Crystal record: Ag4Pb2S2Te3Se (P1)

Ag4Pb2S2Te3Se was derived from Ag2SnSSe2 (Cmc21) by replacing 75% of the Se by Te in an ordered pattern, then replacing Sn by Pb.

Method
Our DFT code relaxed the cell in PBEsol, with our DFT code's soft PAW datasets, plane waves to 420 eV, Gaussian smearing of 0.1 eV. A copy was also relaxed with the machine-learned potential PET-OMat-S and r2SCAN (our DFT code).

Computing times, on virtual CPUs of a shared AMD EPYC server
Method | k-points | One run
PBEsol (our DFT code) | 5×5×4 | 2.9 min on 1 CPU
r2SCAN (our DFT code) | 5×5×4 | 92 s on 2 CPUs
HSE06 (our DFT code) | 5×5×4 | 2.1 min on 8 CPUs
HISS (our DFT code) | 5×5×4 | 2.2 min on 8 CPUs
PET-OMat-S | n/a | under 1 s on 1 CPU
One run is the wall time to compute the 12-atom cell from scratch, at fixed geometry with those k-points, plus any analysis of its bands, orbitals and charges, which differs between methods.

The formation energy's elemental references include the S8 molecule. The density of states is a broadened average over interpolated bands, and can be 20% or more from the value at the Fermi level itself.

Properties
Formation energy (eV/atom): PBEsol gives −0.032, PET-OMat-S gives −0.101, r2SCAN gives −0.130
Volume per atom (Å³): PBEsol gives 29.32, PET-OMat-S gives 31.23, r2SCAN gives 30.40
Bulk modulus (GPa): PET-OMat-S gives 37, r2SCAN gives 43
Density of states within 0.4 eV of E_F (states/eV per atom): PBEsol gives 0.59, r2SCAN gives 0.46
Shear modulus (GPa): PET-OMat-S gives 7, r2SCAN gives 9

It has no band gap in PBEsol. VdW-DF2 in the program VASP disagrees on the volume per atom, giving 34.49 Å³.

Stability
At 0 K, PBEsol finds no imaginary vibration at the zone centre.

Structure
The crystal is triclinic (P1). Its primitive cell in extended XYZ format, in Å:
12
Lattice="6.5952 -3.6593 -0.0707 6.6402 3.7372 0.0368 -0.0182 0.1017 7.1895" pbc="T T T"
S 6.622 1.289 0.916
S 6.633 -1.152 4.382
Te 2.307 -1.069 4.595
Te 10.943 1.239 0.985
Te 10.816 -1.08 4.531
Se 2.336 1.176 0.937
Ag 8.641 2.482 0.148
Ag 4.576 -2.255 3.643
Ag 4.536 2.338 0.117
Ag 8.603 -2.251 3.395
Pb 6.612 1.35 3.572
Pb 6.7 -1.113 7.124